Computed properties of AgIn2BiSe2 (I-4m2)

AgIn2BiSe2 was modelled from CuIn2AsSe2 (I-4m2) by replacing As by Bi, then replacing Cu by Ag.

Structure relaxed by r2SCAN in our DFT code. Relaxed separately: PBEsol (our DFT code) and the machine-learned potential PET-MAD-S 1.6.

Computing times, on virtual CPUs of a shared AMD EPYC server
Method | k-points | One run
r2SCAN (our DFT code) | 8×8×8 | 2.4 min on 1 CPU
PBEsol (our DFT code) | 8×8×8 | 95 s on 1 CPU
LMBJ (VASP) | 8×8×8 | not given
r2SCAN+SOC (our DFT code) | 8×8×8 | 2.5 min on 2 CPUs
B1WC (VASP) | 5×5×5 | not given
HSE06 (our DFT code) | 8×8×8 | 2.7 min on 12 CPUs
PET-MAD-S 1.6 | n/a | under 1 s on 1 CPU
One run is the wall time to compute the 6-atom cell from scratch, at fixed geometry with those k-points, plus any analysis of its bands, orbitals and charges, which differs between methods.

The crystal is tetragonal (I-4m2). Its primitive cell in extended XYZ format, in Å:
6
Lattice="0 -4.4823 0 -4.4823 0 0 2.2412 -2.2412 -9.3807" pbc="T T T"
Ag 0 0 0
Bi 0 -2.241 -4.69
Se -2.241 -4.482 -7.939
Se -2.241 -4.482 -1.442
In -2.241 -2.241 -2.913
In 0 -4.482 -6.468

Ag has 4 Se at 2.66 Å.

Property | Method and value
Formation energy (eV/atom) | r2SCAN gives −0.324, PBEsol gives −0.173, PET-MAD-S 1.6 gives −0.325
Volume per atom (Å³) | r2SCAN gives 31.41, PBEsol gives 30.64, PET-MAD-S 1.6 gives 31.26
Bulk modulus (GPa) | r2SCAN gives 44, PBEsol gives 46, PET-MAD-S 1.6 gives 43
Shear modulus (GPa) | r2SCAN gives 14, PBEsol gives 13, PET-MAD-S 1.6 gives 13
Debye temperature from elasticity (K) | r2SCAN gives 159, PBEsol gives 153, PET-MAD-S 1.6 gives 152
Highest TO phonon at Γ (cm⁻¹) | PBEsol gives 186, PET-MAD-S 1.6 gives 192

It has no band gap in r2SCAN. It has none in HSE06 either.

At 0 K, PBEsol finds no imaginary vibration at the zone centre.